Relaxed structures: Sc3In2Al3N8

The amount of Cd in Sc3In2Al3N8 was varied, by putting it in place of one In atom (site 2 of 2) in cells of 48 and 32 atoms. In each cell the atoms and the lattice relaxed.

Sc3In2Al3N8 (R3m), relaxed in PBEsol:
{"group": "R3m", "cell": {"a": 3.093, "c": 60.532}, "sites": [["Al", "3a", 0, 0, 0.1253], ["Al", "3a", 0, 0, 0.4968], ["Al", "3a", 0, 0, 0.7538], ["In", "3a", 0, 0, 0.0031], ["In", "3a", 0, 0, 0.6238], ["N", "3a", 0, 0, 0.0686], ["N", "3a", 0, 0, 0.182], ["N", "3a", 0, 0, 0.3135], ["N", "3a", 0, 0, 0.4396], ["N", "3a", 0, 0, 0.5583], ["N", "3a", 0, 0, 0.6929], ["N", "3a", 0, 0, 0.811], ["N", "3a", 0, 0, 0.9341], ["Sc", "3a", 0, 0, 0.2466], ["Sc", "3a", 0, 0, 0.3804], ["Sc", "3a", 0, 0, 0.8701]]}

Sc3In2Al3N8 (R3m), relaxed in r2SCAN+D3(BJ):
{"group": "R3m", "cell": {"a": 3.088, "c": 60.521}, "sites": [["Al", "3a", 0, 0, 0.246], ["Al", "3a", 0, 0, 0.5034], ["Al", "3a", 0, 0, 0.8747], ["In", "3a", 0, 0, 0.376], ["In", "3a", 0, 0, 0.9969], ["N", "3a", 0, 0, 0.0657], ["N", "3a", 0, 0, 0.1891], ["N", "3a", 0, 0, 0.3072], ["N", "3a", 0, 0, 0.4417], ["N", "3a", 0, 0, 0.5603], ["N", "3a", 0, 0, 0.6865], ["N", "3a", 0, 0, 0.8183], ["N", "3a", 0, 0, 0.9311], ["Sc", "3a", 0, 0, 0.13], ["Sc", "3a", 0, 0, 0.6195], ["Sc", "3a", 0, 0, 0.7534]]}

Sc3In2Al3N8 (R3m), relaxed in HSE06:
{"group": "R3m", "cell": {"a": 3.093, "c": 60.538}, "sites": [["Al", "3a", 0, 0, 0.2461], ["Al", "3a", 0, 0, 0.5034], ["Al", "3a", 0, 0, 0.8747], ["In", "3a", 0, 0, 0.376], ["In", "3a", 0, 0, 0.9969], ["N", "3a", 0, 0, 0.0656], ["N", "3a", 0, 0, 0.1891], ["N", "3a", 0, 0, 0.3073], ["N", "3a", 0, 0, 0.4417], ["N", "3a", 0, 0, 0.5604], ["N", "3a", 0, 0, 0.6865], ["N", "3a", 0, 0, 0.8182], ["N", "3a", 0, 0, 0.9313], ["Sc", "3a", 0, 0, 0.13], ["Sc", "3a", 0, 0, 0.6196], ["Sc", "3a", 0, 0, 0.7533]]}

Sc3In2Al3N8 (R3m), relaxed in HISS:
{"group": "R3m", "cell": {"a": 3.079, "c": 60.296}, "sites": [["Al", "3a", 0, 0, 0.1252], ["Al", "3a", 0, 0, 0.4965], ["Al", "3a", 0, 0, 0.7539], ["In", "3a", 0, 0, 0.003], ["In", "3a", 0, 0, 0.6242], ["N", "3a", 0, 0, 0.0686], ["N", "3a", 0, 0, 0.1818], ["N", "3a", 0, 0, 0.3136], ["N", "3a", 0, 0, 0.4396], ["N", "3a", 0, 0, 0.5584], ["N", "3a", 0, 0, 0.6925], ["N", "3a", 0, 0, 0.8108], ["N", "3a", 0, 0, 0.9347], ["Sc", "3a", 0, 0, 0.2469], ["Sc", "3a", 0, 0, 0.3803], ["Sc", "3a", 0, 0, 0.87]]}

Cd substituting for In (site 2 of 2) in Sc3In2Al3N8 (R3m), 16.7% Cd, relaxed in r2SCAN:
48
Lattice="-0.0002 5.3681 0.0001 -4.6492 2.6842 0.0002 -1.5505 0.8952 20.2968" pbc="T T T"
In -1.543 2.688 0.193
In -3.106 5.372 0.193
In -4.649 8.045 0.193
N -1.55 0.895 1.629
N -3.1 3.579 1.629
N -4.65 6.263 1.604
Sc -3.096 1.792 2.877
Sc -4.649 4.469 2.877
Sc -1.554 4.476 2.877
N -1.549 2.685 4.212
N -3.101 5.369 4.212
N -4.65 8.052 4.213
Al -1.55 0.895 5.319
Al -3.1 3.579 5.319
Al -4.65 6.263 5.317
N -3.097 1.788 6.482
N -4.647 4.472 6.482
N -1.548 4.473 6.482
Al -4.651 2.685 7.632
Al -1.551 2.685 7.632
Al -3.101 5.369 7.632
N -1.551 0.896 8.771
N -3.101 3.58 8.771
N -4.651 6.264 8.771
Al -3.1 1.79 9.945
Al -4.65 4.474 9.945
Al -1.551 4.474 9.947
N -1.551 2.685 11.041
N -3.1 5.368 11.041
N -4.651 8.052 11.041
Sc -1.551 0.898 12.384
Sc -3.103 3.578 12.384
Sc -4.648 6.262 12.384
N -3.1 1.79 13.661
N -4.65 4.474 13.661
N -1.55 4.474 13.668
Sc -1.551 2.694 15.024
Sc -3.092 5.364 15.024
Sc -4.659 8.048 15.024
N -1.55 0.941 16.247
N -3.14 3.556 16.247
N -4.609 6.24 16.247
In -3.1 1.79 17.683
In -4.649 4.474 17.683
Cd -1.55 4.474 17.677
N -1.55 2.635 19.136
N -4.607 2.709 19.136
N -3.143 5.393 19.136

Cd substituting for In (site 2 of 2) in Sc3In2Al3N8 (R3m), 16.7% Cd, relaxed in PBEsol:
48
Lattice="-0.0003 5.3556 0.0002 -4.6386 2.6781 0.0003 -1.5473 0.8933 20.2238" pbc="T T T"
In -1.54 2.681 0.194
In -3.098 5.359 0.194
In -4.639 8.027 0.194
N -1.547 0.893 1.629
N -3.093 3.571 1.629
N -4.639 6.249 1.606
Sc -3.089 1.787 2.865
Sc -4.639 4.459 2.865
Sc -1.55 4.465 2.865
N -1.546 2.679 4.186
N -3.094 5.356 4.186
N -4.639 8.033 4.186
Al -1.547 0.893 5.294
Al -3.094 3.571 5.294
Al -4.64 6.249 5.292
N -3.09 1.784 6.457
N -4.636 4.462 6.457
N -1.544 4.462 6.457
Al -4.641 2.679 7.607
Al -1.549 2.679 7.607
Al -3.095 5.357 7.607
N -1.546 0.893 8.748
N -3.093 3.57 8.748
N -4.638 6.248 8.748
Al -3.094 1.786 9.922
Al -4.64 4.464 9.922
Al -1.548 4.464 9.923
N -1.547 2.679 11.019
N -3.093 5.356 11.02
N -4.64 8.034 11.02
Sc -1.547 0.897 12.346
Sc -3.096 3.57 12.346
Sc -4.637 6.248 12.347
N -3.093 1.786 13.616
N -4.639 4.464 13.616
N -1.547 4.463 13.622
Sc -1.547 2.689 14.965
Sc -3.085 5.351 14.965
Sc -4.649 8.029 14.966
N -1.546 0.936 16.175
N -3.13 3.549 16.175
N -4.601 6.227 16.175
In -3.093 1.786 17.609
In -4.639 4.464 17.609
Cd -1.547 4.463 17.597
N -1.547 2.633 19.059
N -4.6 2.701 19.059
N -3.132 5.379 19.059

Cd substituting for In (site 2 of 2) in Sc3In2Al3N8 (R3m), 16.7% Cd, relaxed in r2SCAN+D3(BJ):
48
Lattice="0 5.3472 -0.0001 -4.6307 2.6736 -0.0001 -1.5432 0.8909 20.2229" pbc="T T T"
In -1.537 2.678 0.194
In -3.094 5.351 0.194
In -4.631 8.013 0.194
N -1.545 0.892 1.623
N -3.088 3.565 1.623
N -4.632 6.239 1.6
Sc -3.084 1.785 2.87
Sc -4.631 4.452 2.87
Sc -1.547 4.458 2.87
N -1.544 2.674 4.199
N -3.088 5.348 4.199
N -4.632 8.021 4.199
Al -1.544 0.891 5.302
Al -3.087 3.565 5.302
Al -4.631 6.238 5.3
N -3.088 1.783 6.458
N -4.632 4.456 6.458
N -1.545 4.457 6.458
Al -4.63 2.673 7.604
Al -1.542 2.673 7.604
Al -3.086 5.346 7.604
N -1.546 0.893 8.738
N -3.09 3.566 8.738
N -4.633 6.24 8.738
Al -3.086 1.782 9.906
Al -4.629 4.455 9.906
Al -1.542 4.455 9.908
N -1.543 2.674 10.998
N -3.086 5.346 10.998
N -4.63 8.02 10.998
Sc -1.543 0.894 12.335
Sc -3.089 3.563 12.335
Sc -4.627 6.236 12.335
N -3.086 1.782 13.611
N -4.63 4.455 13.611
N -1.542 4.455 13.616
Sc -1.543 2.683 14.967
Sc -3.078 5.342 14.967
Sc -4.639 8.015 14.967
N -1.542 0.936 16.188
N -3.126 3.541 16.188
N -4.59 6.215 16.188
In -3.086 1.782 17.619
In -4.63 4.455 17.619
Cd -1.543 4.456 17.613
N -1.543 2.625 19.067
N -4.588 2.697 19.067
N -3.128 5.371 19.067

Cd substituting for In (site 2 of 2) in Sc3In2Al3N8 (R3m), 25% Cd, spin-polarized, relaxed in r2SCAN:
32
Lattice="-1.548 2.6812 0 1.548 2.6812 0 -1.548 0.8937 -40.7577" pbc="T T T"
In 0 3.575 -40.486
N -1.548 4.469 -39.047
Sc -1.548 2.681 -37.791
N 0 3.575 -36.451
Al -1.548 4.469 -35.351
N -1.548 2.681 -34.173
Al 0 3.575 -33.04
N -1.548 4.469 -31.874
Al -1.548 2.681 -30.729
N 0 3.575 -29.6
Sc -1.548 4.469 -28.294
N -1.548 2.681 -26.972
Sc 0 3.575 -25.66
N -1.548 4.469 -24.378
In -1.548 2.681 -22.986
N 0 3.575 -21.592
In 0 1.787 -20.204
N -1.548 2.681 -18.804
Sc 0 3.575 -17.527
N 0 1.787 -16.21
Al -1.548 2.681 -15.086
N 0 3.575 -13.938
Al 0 1.787 -12.773
N -1.548 2.681 -11.647
Al 0 3.575 -10.457
N 0 1.787 -9.38
Sc -1.548 2.681 -8.011
N 0 3.575 -6.765
Sc 0 1.787 -5.349
N -1.548 2.681 -4.198
Cd 0 3.575 -2.664
N 0 1.787 -1.061

Cd substituting for In (site 2 of 2) in Sc3In2Al3N8 (R3m), 25% Cd, spin-polarized, relaxed in PBEsol:
32
Lattice="-1.5444 2.675 0 1.5444 2.675 0 -1.5444 0.8917 -40.5842" pbc="T T T"
In 0 3.567 -40.33
N -1.544 4.458 -38.889
Sc -1.544 2.675 -37.645
N 0 3.567 -36.321
Al -1.544 4.458 -35.216
N -1.544 2.675 -34.042
Al 0 3.567 -32.904
N -1.544 4.458 -31.741
Al -1.544 2.675 -30.592
N 0 3.567 -29.465
Sc -1.544 4.458 -28.171
N -1.544 2.675 -26.86
Sc 0 3.567 -25.557
N -1.544 4.458 -24.291
In -1.544 2.675 -22.897
N 0 3.567 -21.501
In 0 1.783 -20.112
N -1.544 2.675 -18.71
Sc 0 3.567 -17.448
N 0 1.783 -16.143
Al -1.544 2.675 -15.021
N 0 3.567 -13.87
Al 0 1.783 -12.707
N -1.544 2.675 -11.578
Al 0 3.567 -10.391
N 0 1.783 -9.31
Sc -1.544 2.675 -7.959
N 0 3.567 -6.719
Sc 0 1.783 -5.322
N -1.544 2.675 -4.18
Cd 0 3.567 -2.663
N 0 1.783 -1.084

Cd substituting for In (site 2 of 2) in Sc3In2Al3N8 (R3m), 25% Cd, spin-polarized, relaxed in r2SCAN+D3(BJ):
32
Lattice="-1.542 2.6708 0 1.542 2.6708 0 -1.542 0.8903 -40.6022" pbc="T T T"
In 0 3.561 -40.333
N -1.542 4.451 -38.9
Sc -1.542 2.671 -37.646
N 0 3.561 -36.312
Al -1.542 4.451 -35.214
N -1.542 2.671 -34.044
Al 0 3.561 -32.914
N -1.542 4.451 -31.756
Al -1.542 2.671 -30.614
N 0 3.561 -29.492
Sc -1.542 4.451 -28.188
N -1.542 2.671 -26.872
Sc 0 3.561 -25.564
N -1.542 4.451 -24.287
In -1.542 2.671 -22.899
N 0 3.561 -21.509
In 0 1.781 -20.126
N -1.542 2.671 -18.729
Sc 0 3.561 -17.457
N 0 1.781 -16.142
Al -1.542 2.671 -15.026
N 0 3.561 -13.88
Al 0 1.781 -12.724
N -1.542 2.671 -11.6
Al 0 3.561 -10.42
N 0 1.781 -9.343
Sc -1.542 2.671 -7.983
N 0 3.561 -6.737
Sc 0 1.781 -5.331
N -1.542 2.671 -4.179
Cd 0 3.561 -2.652
N 0 1.781 -1.062

Cd substituting for In (site 2 of 2) in Sc3In2Al3N8 (R3m), 25% Cd, spin-polarized, relaxed in HSE06:
32
Lattice="-1.5448 2.6756 0 1.5448 2.6756 0 -1.5448 0.8919 -40.6508" pbc="T T T"
In 0 3.567 -40.352
N -1.545 4.459 -38.944
Sc -1.545 2.676 -37.673
N 0 3.567 -36.362
Al -1.545 4.459 -35.24
N -1.545 2.676 -34.086
Al 0 3.567 -32.94
N -1.545 4.459 -31.791
Al -1.545 2.676 -30.639
N 0 3.567 -29.516
Sc -1.545 4.459 -28.211
N -1.545 2.676 -26.898
Sc 0 3.567 -25.584
N -1.545 4.459 -24.311
In -1.545 2.676 -22.921
N 0 3.567 -21.535
In 0 1.784 -20.152
N -1.545 2.676 -18.758
Sc 0 3.567 -17.484
N 0 1.784 -16.176
Al -1.545 2.676 -15.05
N 0 3.567 -13.907
Al 0 1.784 -12.746
N -1.545 2.676 -11.623
Al 0 3.567 -10.44
N 0 1.784 -9.358
Sc -1.545 2.676 -8.001
N 0 3.567 -6.752
Sc 0 1.784 -5.346
N -1.545 2.676 -4.192
Cd 0 3.567 -2.691
N 0 1.784 -1.055

Cd substituting for In (site 2 of 2) in Sc3In2Al3N8 (R3m), 25% Cd, spin-polarized, relaxed in HISS:
32
Lattice="-1.538 2.6639 0 1.538 2.6639 0 -1.538 0.888 -40.5058" pbc="T T T"
In 0 3.552 -40.199
N -1.538 4.44 -38.81
Sc -1.538 2.664 -37.536
N 0 3.552 -36.229
Al -1.538 4.44 -35.108
N -1.538 2.664 -33.962
Al 0 3.552 -32.819
N -1.538 4.44 -31.677
Al -1.538 2.664 -30.531
N 0 3.552 -29.41
Sc -1.538 4.44 -28.106
N -1.538 2.664 -26.795
Sc 0 3.552 -25.482
N -1.538 4.44 -24.208
In -1.538 2.664 -22.83
N 0 3.552 -21.459
In 0 1.776 -20.084
N -1.538 2.664 -18.709
Sc 0 3.552 -17.428
N 0 1.776 -16.128
Al -1.538 2.664 -14.999
N 0 3.552 -13.865
Al 0 1.776 -12.707
N -1.538 2.664 -11.59
Al 0 3.552 -10.413
N 0 1.776 -9.331
Sc -1.538 2.664 -7.98
N 0 3.552 -6.728
Sc 0 1.776 -5.328
N -1.538 2.664 -4.167
Cd 0 3.552 -2.688
N 0 1.776 -1.038
